LaTaNbAu2 (I-4m2)

LaTaNbAu2 was modelled from LaTaNbIr2 (I-4m2) by replacing Ir by Au.

Method
Our DFT code relaxed the cell in r2SCAN, with our DFT code's soft PAW datasets, plane waves to 500 eV, Gaussian smearing of 0.1 eV. A copy was also relaxed with the hybrid HSE06 (our DFT code), PBEsol (our DFT code) and the machine-learned potential PET-OMAD-S.

Computing times, on virtual CPUs of a shared AMD EPYC server
Method | k-points | One run
r2SCAN (our DFT code) | 9×9×9 | 67 s on 1 CPU
r2SCAN (GPAW) | 9×9×9 | not given
PBEsol (our DFT code) | 9×9×9 | 29 s on 1 CPU
SCAN (VASP) | 9×9×9 | not given
M11-L (VASP) | 9×9×9 | not given
HSE06 (our DFT code) | 7×7×7 | 52 s on 4 CPUs
PET-OMAD-S | n/a | under 1 s on 1 CPU
One run is the wall time to compute the 5-atom cell from scratch, at fixed geometry with those k-points, plus any analysis of its bands, orbitals and charges, which differs between methods.

The cell's proportions changed by 49% as it relaxed. A machine-learned potential finds that this structure, once disturbed, distorts and gains at least 64 meV per atom. HSE06 tends to make a metal's bands too wide and its moments too large, so a GGA is often nearer to measurement. The density of states is a broadened average over interpolated bands, and can be 20% or more from the value at the Fermi level itself.

Structure
Tetragonal, I-4m2 (No. 119), with a = 3.965 Å, c = 13.920 Å
Nb 2c (0, 1/2, 1/4)
La 2a (0, 0, 0)
Ta 2d (1/2, 0, 1/4)
Au 4e (0, 0, 0.3981)

Properties
Property | r2SCAN | HSE06 | PBEsol | PET-OMAD-S
Formation energy (eV/atom) | −0.153 | −0.079 | −0.126 | −0.114
Volume per atom (Å³) | 21.89 | 21.83 | 21.24 | 21.20
Density of states at E_F (states/eV per atom) | 1.19 | 0.95 | 1.22 | n/a

It has no band gap in r2SCAN. It has none in HSE06 either.

Stability
At 0 K, PBEsol finds it unstable against strain.